Relaxed structures: InGa5As2Sb4

In InGa5As2Sb4, one As atom in 6 (next to 4 Ga) was replaced by Si, S or Se. All runs used one cell of 36 atoms, in which the atoms and the lattice relaxed.

InGa5As2Sb4 (P3m1), relaxed in PBEsol (VASP):
{"group": "P3m1", "cell": {"a": 4.27, "c": 20.921}, "sites": [["As", "1c", "2/3", "1/3", 0.0401], ["As", "1c", "2/3", "1/3", 0.5493], ["Ga", "1a", 0, 0, 0.0068], ["Ga", "1b", "1/3", "2/3", 0.3271], ["Ga", "1b", "1/3", "2/3", 0.8361], ["Ga", "1c", "2/3", "1/3", 0.1572], ["Ga", "1c", "2/3", "1/3", 0.6662], ["In", "1a", 0, 0, 0.5057], ["Sb", "1a", 0, 0, 0.371], ["Sb", "1a", 0, 0, 0.8797], ["Sb", "1b", "1/3", "2/3", 0.2011], ["Sb", "1b", "1/3", "2/3", 0.7099]]}

Si substituting for As (next to 4 Ga) in InGa5As2Sb4 (P3m1), 1 in 6, relaxed in r2SCAN (VASP):
{"group": "P31m", "cell": {"a": 7.407, "c": 20.961}, "sites": [["As", "1a", 0, 0, 0.5492], ["As", "2b", "1/3", "2/3", 0.0387], ["As", "2b", "1/3", "2/3", 0.5492], ["Ga", "1a", 0, 0, 0.1548], ["Ga", "1a", 0, 0, 0.6662], ["Ga", "2b", "1/3", "2/3", 0.1558], ["Ga", "2b", "1/3", "2/3", 0.6663], ["Ga", "3c", 0, 0.332, 0.8366], ["Ga", "3c", 0, 0.334, 0.3265], ["Ga", "3c", 0, 0.6767, 0.0089], ["In", "3c", 0, 0.6667, 0.5057], ["Sb", "3c", 0, 0.3326, 0.2007], ["Sb", "3c", 0, 0.3332, 0.71], ["Sb", "3c", 0, 0.6652, 0.8805], ["Sb", "3c", 0, 0.6672, 0.3706], ["Si", "1a", 0, 0, 0.0407]]}

Si substituting for As (next to 4 Ga) in InGa5As2Sb4 (P3m1), 1 in 6, relaxed in PBEsol (VASP):
{"group": "P31m", "cell": {"a": 7.379, "c": 20.87}, "sites": [["As", "1a", 0, 0, 0.5491], ["As", "2b", "1/3", "2/3", 0.0381], ["As", "2b", "1/3", "2/3", 0.5492], ["Ga", "1a", 0, 0, 0.1548], ["Ga", "1a", 0, 0, 0.6664], ["Ga", "2b", "1/3", "2/3", 0.1555], ["Ga", "2b", "1/3", "2/3", 0.6666], ["Ga", "3c", 0, 0.3319, 0.8369], ["Ga", "3c", 0, 0.3343, 0.3265], ["Ga", "3c", 0, 0.6764, 0.0092], ["In", "3c", 0, 0.6667, 0.5055], ["Sb", "3c", 0, 0.3326, 0.2006], ["Sb", "3c", 0, 0.3331, 0.7102], ["Sb", "3c", 0, 0.6651, 0.8808], ["Sb", "3c", 0, 0.6674, 0.3706], ["Si", "1a", 0, 0, 0.0404]]}

S substituting for As (next to 4 Ga) in InGa5As2Sb4 (P3m1), 1 in 6, relaxed in r2SCAN (VASP):
{"group": "P31m", "cell": {"a": 7.455, "c": 20.887}, "sites": [["As", "1a", 0, 0, 0.5486], ["As", "2b", "1/3", "2/3", 0.0417], ["As", "2b", "1/3", "2/3", 0.549], ["Ga", "1a", 0, 0, 0.1552], ["Ga", "1a", 0, 0, 0.6662], ["Ga", "2b", "1/3", "2/3", 0.1589], ["Ga", "2b", "1/3", "2/3", 0.6663], ["Ga", "3c", 0, 0.3313, 0.3271], ["Ga", "3c", 0, 0.3347, 0.8365], ["Ga", "3c", 0, 0.6585, 0.0066], ["In", "3c", 0, 0.6664, 0.5064], ["S", "1a", 0, 0, 0.04], ["Sb", "3c", 0, 0.3318, 0.1999], ["Sb", "3c", 0, 0.3336, 0.7096], ["Sb", "3c", 0, 0.6656, 0.3703], ["Sb", "3c", 0, 0.6688, 0.8797]]}

S substituting for As (next to 4 Ga) in InGa5As2Sb4 (P3m1), 1 in 6, relaxed in PBEsol (VASP):
{"group": "P31m", "cell": {"a": 7.428, "c": 20.811}, "sites": [["As", "1a", 0, 0, 0.4515], ["As", "2b", "1/3", "2/3", 0.4511], ["As", "2b", "1/3", "2/3", 0.9584], ["Ga", "1a", 0, 0, 0.3336], ["Ga", "1a", 0, 0, 0.8453], ["Ga", "2b", "1/3", "2/3", 0.3335], ["Ga", "2b", "1/3", "2/3", 0.8409], ["Ga", "3c", 0, 0.3396, 0.9932], ["Ga", "3c", 0, 0.6649, 0.1634], ["Ga", "3c", 0, 0.6692, 0.6729], ["In", "3c", 0, 0.3337, 0.4938], ["S", "1a", 0, 0, 0.9607], ["Sb", "3c", 0, 0.331, 0.1203], ["Sb", "3c", 0, 0.3349, 0.6297], ["Sb", "3c", 0, 0.6664, 0.2903], ["Sb", "3c", 0, 0.6685, 0.8001]]}

Se substituting for As (next to 4 Ga) in InGa5As2Sb4 (P3m1), 1 in 6, relaxed in r2SCAN (VASP):
{"group": "P31m", "cell": {"a": 7.468, "c": 20.938}, "sites": [["As", "1a", 0, 0, 0.4513], ["As", "2b", "1/3", "2/3", 0.4511], ["As", "2b", "1/3", "2/3", 0.9582], ["Ga", "1a", 0, 0, 0.3342], ["Ga", "1a", 0, 0, 0.8407], ["Ga", "2b", "1/3", "2/3", 0.334], ["Ga", "2b", "1/3", "2/3", 0.8408], ["Ga", "3c", 0, 0.3509, 0.9951], ["Ga", "3c", 0, 0.6658, 0.1645], ["Ga", "3c", 0, 0.6675, 0.6717], ["In", "3c", 0, 0.3335, 0.4932], ["Sb", "3c", 0, 0.3326, 0.1215], ["Sb", "3c", 0, 0.3338, 0.629], ["Sb", "3c", 0, 0.6665, 0.7988], ["Sb", "3c", 0, 0.6668, 0.2911], ["Se", "1a", 0, 0, 0.9613]]}

Se substituting for As (next to 4 Ga) in InGa5As2Sb4 (P3m1), 1 in 6, relaxed in PBEsol (VASP):
{"group": "P31m", "cell": {"a": 7.449, "c": 20.837}, "sites": [["As", "1a", 0, 0, 0.5485], ["As", "2b", "1/3", "2/3", 0.0417], ["As", "2b", "1/3", "2/3", 0.549], ["Ga", "1a", 0, 0, 0.1591], ["Ga", "1a", 0, 0, 0.6661], ["Ga", "2b", "1/3", "2/3", 0.1595], ["Ga", "2b", "1/3", "2/3", 0.6666], ["Ga", "3c", 0, 0.3321, 0.3284], ["Ga", "3c", 0, 0.3343, 0.8355], ["Ga", "3c", 0, 0.65, 0.0048], ["In", "3c", 0, 0.6663, 0.5069], ["Sb", "3c", 0, 0.3331, 0.7088], ["Sb", "3c", 0, 0.3333, 0.2012], ["Sb", "3c", 0, 0.6661, 0.3711], ["Sb", "3c", 0, 0.6675, 0.8782], ["Se", "1a", 0, 0, 0.0381]]}
